Relaxed structures: BaMgCuAs2

One point defect at a time was put into BaMgCuAs2: Cu vacancy; Ba vacancy. The perfect cell has 25 atoms. Its lattice was held, and the atoms relaxed.

BaMgCuAs2 (I-4m2), relaxed in PBEsol (VASP):
{"group": "I-4m2", "cell": {"a": 4.219, "c": 12.407}, "sites": [["As", "4e", 0, 0, 0.3695], ["Ba", "2a", 0, 0, 0], ["Cu", "2c", 0, 0.5, 0.25], ["Mg", "2d", 0, 0.5, 0.75]]}

A neutral Cu vacancy in BaMgCuAs2 (I-4m2), 25-atom cell, relaxed in r2SCAN (VASP):
{"group": "I-4", "cell": {"a": 9.425, "c": 12.985}, "sites": [["As", "4f", 0, 0.5, 0.6063], ["As", "8g", 0.1097, 0.2168, 0.1249], ["As", "8g", 0.1113, 0.1981, 0.3907], ["Ba", "2c", 0, 0.5, 0.25], ["Ba", "8g", 0.0964, 0.1997, 0.7481], ["Cu", "8g", 0.0922, 0.6986, 0.4943], ["Mg", "2b", 0, 0, 0.5], ["Mg", "8g", 0.0933, 0.7166, 0.0002]]}

A neutral Cu vacancy in BaMgCuAs2 (I-4m2), 25-atom cell, relaxed in PBEsol (VASP):
{"group": "I-4", "cell": {"a": 9.434, "c": 12.407}, "sites": [["As", "4e", 0, 0, 0.3581], ["As", "8g", 0.1077, 0.6991, 0.1333], ["As", "8g", 0.1083, 0.7134, 0.8823], ["Ba", "2a", 0, 0, 0], ["Ba", "8g", 0.0959, 0.7018, 0.4972], ["Cu", "8g", 0.0954, 0.199, 0.2448], ["Mg", "2c", 0, 0.5, 0.25], ["Mg", "8g", 0.0946, 0.2163, 0.7515]]}

A neutral Ba vacancy in BaMgCuAs2 (I-4m2), 25-atom cell, relaxed in r2SCAN (VASP):
{"group": "I-4", "cell": {"a": 9.425, "c": 12.985}, "sites": [["As", "4f", 0, 0.5, 0.1166], ["As", "8g", 0.0979, 0.1983, 0.8853], ["As", "8g", 0.1061, 0.1926, 0.6085], ["Ba", "8g", 0.1139, 0.1955, 0.2507], ["Cu", "2b", 0, 0, 0.5], ["Cu", "8g", 0.1019, 0.7031, 0.0011], ["Mg", "2a", 0, 0, 0], ["Mg", "8g", 0.0941, 0.689, 0.5068]]}

A neutral Ba vacancy in BaMgCuAs2 (I-4m2), 25-atom cell, relaxed in PBEsol (VASP):
{"group": "I-4", "cell": {"a": 9.434, "c": 12.407}, "sites": [["As", "4f", 0, 0.5, 0.1277], ["As", "8g", 0.0973, 0.1996, 0.8794], ["As", "8g", 0.1071, 0.194, 0.6131], ["Ba", "8g", 0.1095, 0.1948, 0.2516], ["Cu", "2b", 0, 0, 0.5], ["Cu", "8g", 0.1026, 0.7047, 0.0026], ["Mg", "2a", 0, 0, 0], ["Mg", "8g", 0.0929, 0.6868, 0.5064]]}
